Relaxed structures: LaScNb2O8

A uniaxial stress strained LaScNb2O8 along [001]. Positive strain is tensile. The atoms and the rest of the lattice relaxed, so that the only stress is the imposed one.

LaScNb2O8 (I-4), -3% uniaxial strain along [001], relaxed in PBEsol (VASP):
{"group": "I-4", "cell": {"a": 5.224, "c": 10.587}, "sites": [["La", "2d", 0, 0.5, 0.75], ["Nb", "2b", 0, 0, 0.5], ["Nb", "2c", 0, 0.5, 0.25], ["O", "8g", 0.1632, 0.7528, 0.152], ["O", "8g", 0.1968, 0.2396, 0.5885], ["Sc", "2a", 0, 0, 0]]}

LaScNb2O8 (I-4), -1.5% uniaxial strain along [001], relaxed in PBEsol (VASP):
{"group": "I-4", "cell": {"a": 5.206, "c": 10.751}, "sites": [["La", "2d", 0, 0.5, 0.75], ["Nb", "2b", 0, 0, 0.5], ["Nb", "2c", 0, 0.5, 0.25], ["O", "8g", 0.1634, 0.7523, 0.1531], ["O", "8g", 0.1953, 0.2432, 0.5867], ["Sc", "2a", 0, 0, 0]]}

LaScNb2O8 (I-4), +1.5% uniaxial strain along [001], relaxed in PBEsol (VASP):
{"group": "I-4", "cell": {"a": 5.17, "c": 11.078}, "sites": [["La", "2d", 0, 0.5, 0.75], ["Nb", "2b", 0, 0, 0.5], ["Nb", "2c", 0, 0.5, 0.25], ["O", "8g", 0.164, 0.7513, 0.1552], ["O", "8g", 0.1928, 0.2499, 0.5831], ["Sc", "2a", 0, 0, 0]]}

LaScNb2O8 (I-4), +3% uniaxial strain along [001], relaxed in PBEsol (VASP):
{"group": "I-4", "cell": {"a": 5.153, "c": 11.242}, "sites": [["La", "2d", 0, 0.5, 0.75], ["Nb", "2b", 0, 0, 0.5], ["Nb", "2c", 0, 0.5, 0.25], ["O", "8g", 0.1645, 0.7509, 0.1563], ["O", "8g", 0.1919, 0.2529, 0.5815], ["Sc", "2a", 0, 0, 0]]}

LaScNb2O8 (I-4), +3% uniaxial strain along [001], other dimensions held, relaxed in PBEsol (VASP):
{"group": "I-4", "cell": {"a": 5.187, "c": 11.242}, "sites": [["La", "2d", 0, 0.5, 0.75], ["Nb", "2b", 0, 0, 0.5], ["Nb", "2c", 0, 0.5, 0.25], ["O", "8g", 0.1623, 0.7519, 0.1569], ["O", "8g", 0.1902, 0.2523, 0.5814], ["Sc", "2a", 0, 0, 0]]}
